Hexagonal Ca3Mg3In2Ga from first principles

The starting structure is a calculated one from the Open Quantum Materials Database.

Structure relaxed by r2SCAN in our DFT code. Also run on that structure: the hybrid HSE12 (our DFT code). Relaxed separately: PBEsol (our DFT code) and the machine-learned potential PET-OMat-S.

Computing times, on virtual CPUs of a shared AMD EPYC server
Method | k-points | One run
r2SCAN (our DFT code) | 5×5×8 | 70 s on 1 CPU
r2SCAN (VASP) | 5×5×8 | not given
PBEsol (our DFT code) | 5×5×8 | 46 s on 1 CPU
r2SCAN+D3(BJ)-ATM (our DFT code) | 5×5×8 | 58 s on 1 CPU
HSE06 (our DFT code) | 5×5×8 | 2.7 min on 8 CPUs
HSE12 (our DFT code) | 5×5×8 | 3.2 min on 8 CPUs
PET-OMat-S | n/a | under 1 s on 1 CPU
One run is the wall time to compute the 9-atom cell from scratch, at fixed geometry with those k-points, plus any analysis of its bands, orbitals and charges, which differs between methods.

HSE12 tends to make a metal's bands too wide and its moments too large, so a GGA is often nearer to measurement. HSE12 is a refit of the screened hybrid HSE06, with more exact exchange. The density of states is a broadened average over interpolated bands, and can be 20% or more from the value at the Fermi level itself.

The crystal is hexagonal (P-62m). Its primitive cell in extended XYZ format, in Å:
9
Lattice="7.9888 0 0 -3.9944 6.9185 0 0 0 4.284" pbc="T T T"
Mg 6.094 0 2.142
Mg 0.947 1.641 2.142
Mg -3.047 5.278 2.142
Ca 3.234 0 0
Ca 2.377 4.117 0
Ca -1.617 2.801 0
Ga 0 0 0
In 0 4.612 2.142
In 3.994 2.306 2.142

Property | r2SCAN | PBEsol | PET-OMat-S | HSE12
Formation energy (eV/atom) | −0.417 | −0.374 | −0.347 | n/a
Volume per atom (Å³) | 26.31 | 25.63 | 26.68 | n/a
Bulk modulus (GPa) | n/a | n/a | 36 | n/a
Density of states at E_F (states/eV per atom) | 0.49 | 0.53 | n/a | 0.40
Highest phonon at Γ (cm⁻¹) | n/a | 214 | 199 | n/a

It has no band gap in r2SCAN. It has none in HSE06 or HSE12 either. With 7×7×11 k-points in place of 5×5×8, r2SCAN gives a density of states at E_F of 0.57 states/eV per atom.

At 0 K, PET-OMat-S finds no imaginary vibration in a supercell of 18 atoms.